Relaxed structures: Y3Al4Ge2

In Y3Al4Ge2, every Y atom was replaced by Sc or La. Each began in the structure of Y3Al4Ge2, and the atoms and the lattice relaxed within its symmetry.

Y3Al4Ge2 (P-62m), relaxed in PBEsol (our DFT code):
{"group": "P-62m", "cell": {"a": 7.071, "c": 4.119}, "sites": [["Al", "1a", 0, 0, 0], ["Al", "3g", 0, 0.7511, 0.5], ["Ge", "2d", "1/3", "2/3", 0.5], ["Y", "3f", 0, 0.4006, 0]]}

Y3Al4Ge2 (P-62m), relaxed in AM05 (VASP):
{"group": "P-62m", "cell": {"a": 7.071, "c": 4.12}, "sites": [["Al", "1a", 0, 0, 0], ["Al", "3g", 0, 0.7518, 0.5], ["Ge", "2d", "1/3", "2/3", 0.5], ["Y", "3f", 0, 0.4009, 0]]}

Y3Al4Ge2 (P-62m), relaxed in SCAN+rVV10 (VASP):
{"group": "P-62m", "cell": {"a": 7.073, "c": 4.151}, "sites": [["Al", "1a", 0, 0, 0], ["Al", "3g", 0, 0.7545, 0.5], ["Ge", "2d", "1/3", "2/3", 0.5], ["Y", "3f", 0, 0.4025, 0]]}

Y3Al4Ge2 (P-62m), relaxed in LAK (VASP):
{"group": "P-62m", "cell": {"a": 7.127, "c": 4.221}, "sites": [["Al", "1a", 0, 0, 0], ["Al", "3g", 0, 0.7587, 0.5], ["Ge", "2d", "1/3", "2/3", 0.5], ["Y", "3f", 0, 0.4039, 0]]}

Y3Al4Ge2 (P-62m), relaxed in LDA (CP2K):
{"group": "P-62m", "cell": {"a": 6.99, "c": 4.075}, "sites": [["Al", "1a", 0, 0, 0], ["Al", "3g", 0, 0.7509, 0.5], ["Ge", "2d", "1/3", "2/3", 0.5], ["Y", "3f", 0, 0.3996, 0]]}

Sc3Al4Ge2 (P-62m), relaxed in PBEsol (our DFT code):
{"group": "P-62m", "cell": {"a": 6.85, "c": 3.909}, "sites": [["Al", "1a", 0, 0, 0], ["Al", "3g", 0, 0.744, 0.5], ["Ge", "2d", "1/3", "2/3", 0.5], ["Sc", "3f", 0, 0.3988, 0]]}

Sc3Al4Ge2 (P-62m), relaxed in AM05 (VASP):
{"group": "P-62m", "cell": {"a": 6.859, "c": 3.909}, "sites": [["Al", "1a", 0, 0, 0], ["Al", "3g", 0, 0.7446, 0.5], ["Ge", "2d", "1/3", "2/3", 0.5], ["Sc", "3f", 0, 0.3992, 0]]}

Sc3Al4Ge2 (P-62m), relaxed in SCAN+rVV10 (VASP):
{"group": "P-62m", "cell": {"a": 6.853, "c": 3.928}, "sites": [["Al", "1a", 0, 0, 0], ["Al", "3g", 0, 0.7456, 0.5], ["Ge", "2d", "1/3", "2/3", 0.5], ["Sc", "3f", 0, 0.3995, 0]]}

Sc3Al4Ge2 (P-62m), relaxed in LAK (VASP):
{"group": "P-62m", "cell": {"a": 6.903, "c": 3.97}, "sites": [["Al", "1a", 0, 0, 0], ["Al", "3g", 0, 0.7479, 0.5], ["Ge", "2d", "1/3", "2/3", 0.5], ["Sc", "3f", 0, 0.3985, 0]]}

Sc3Al4Ge2 (P-62m), relaxed in LDA (CP2K):
{"group": "P-62m", "cell": {"a": 6.759, "c": 3.862}, "sites": [["Al", "1a", 0, 0, 0], ["Al", "3g", 0, 0.7433, 0.5], ["Ge", "2d", "1/3", "2/3", 0.5], ["Sc", "3f", 0, 0.3978, 0]]}

La3Al4Ge2 (P-62m), relaxed in PBEsol (our DFT code):
{"group": "P-62m", "cell": {"a": 7.303, "c": 4.357}, "sites": [["Al", "1a", 0, 0, 0], ["Al", "3g", 0, 0.7626, 0.5], ["Ge", "2d", "1/3", "2/3", 0.5], ["La", "3f", 0, 0.4039, 0]]}

La3Al4Ge2 (P-62m), relaxed in AM05 (VASP):
{"group": "P-62m", "cell": {"a": 7.3, "c": 4.357}, "sites": [["Al", "1a", 0, 0, 0], ["Al", "3g", 0, 0.763, 0.5], ["Ge", "2d", "1/3", "2/3", 0.5], ["La", "3f", 0, 0.404, 0]]}

La3Al4Ge2 (P-62m), relaxed in SCAN+rVV10 (VASP):
{"group": "P-62m", "cell": {"a": 7.327, "c": 4.39}, "sites": [["Al", "1a", 0, 0, 0], ["Al", "3g", 0, 0.766, 0.5], ["Ge", "2d", "1/3", "2/3", 0.5], ["La", "3f", 0, 0.4043, 0]]}

La3Al4Ge2 (P-62m), relaxed in LAK (VASP):
{"group": "P-62m", "cell": {"a": 7.435, "c": 4.462}, "sites": [["Al", "1a", 0, 0, 0], ["Al", "3g", 0, 0.7718, 0.5], ["Ge", "2d", "1/3", "2/3", 0.5], ["La", "3f", 0, 0.4056, 0]]}

La3Al4Ge2 (P-62m), relaxed in LDA (CP2K):
{"group": "P-62m", "cell": {"a": 7.276, "c": 4.322}, "sites": [["Al", "1a", 0, 0, 0], ["Al", "3g", 0, 0.7622, 0.5], ["Ge", "2d", "1/3", "2/3", 0.5], ["La", "3f", 0, 0.4024, 0]]}

Sc3Al4Ge2 (P-62m), held on the lattice of Y3Al4Ge2, relaxed in r2SCAN (our DFT code):
{"group": "P-62m", "cell": {"a": 7.096, "c": 4.18}, "sites": [["Al", "1a", 0, 0, 0], ["Al", "3g", 0, 0.7491, 0.5], ["Ge", "2d", "1/3", "2/3", 0.5], ["Sc", "3f", 0, 0.3998, 0]]}

Sc3Al4Ge2 (P-62m), held on the lattice of Y3Al4Ge2, relaxed in PBEsol (our DFT code):
{"group": "P-62m", "cell": {"a": 7.071, "c": 4.119}, "sites": [["Al", "1a", 0, 0, 0], ["Al", "3g", 0, 0.7458, 0.5], ["Ge", "2d", "1/3", "2/3", 0.5], ["Sc", "3f", 0, 0.399, 0]]}

Sc3Al4Ge2 (P-62m), held on the lattice of Y3Al4Ge2, relaxed in AM05 (VASP):
{"group": "P-62m", "cell": {"a": 7.071, "c": 4.12}, "sites": [["Al", "1a", 0, 0, 0], ["Al", "3g", 0, 0.7468, 0.5], ["Ge", "2d", "1/3", "2/3", 0.5], ["Sc", "3f", 0, 0.3996, 0]]}

Sc3Al4Ge2 (P-62m), held on the lattice of Y3Al4Ge2, relaxed in SCAN+rVV10 (VASP):
{"group": "P-62m", "cell": {"a": 7.072, "c": 4.151}, "sites": [["Al", "1a", 0, 0, 0], ["Al", "3g", 0, 0.7471, 0.5], ["Ge", "2d", "1/3", "2/3", 0.5], ["Sc", "3f", 0, 0.3993, 0]]}

Sc3Al4Ge2 (P-62m), held on the lattice of Y3Al4Ge2, relaxed in LAK (VASP):
{"group": "P-62m", "cell": {"a": 7.127, "c": 4.221}, "sites": [["Al", "1a", 0, 0, 0], ["Al", "3g", 0, 0.7517, 0.5], ["Ge", "2d", "1/3", "2/3", 0.5], ["Sc", "3f", 0, 0.4008, 0]]}

Sc3Al4Ge2 (P-62m), held on the lattice of Y3Al4Ge2, relaxed in LDA (CP2K):
{"group": "P-62m", "cell": {"a": 6.99, "c": 4.076}, "sites": [["Al", "1a", 0, 0, 0], ["Al", "3g", 0, 0.7447, 0.5], ["Ge", "2d", "1/3", "2/3", 0.5], ["Sc", "3f", 0, 0.3977, 0]]}
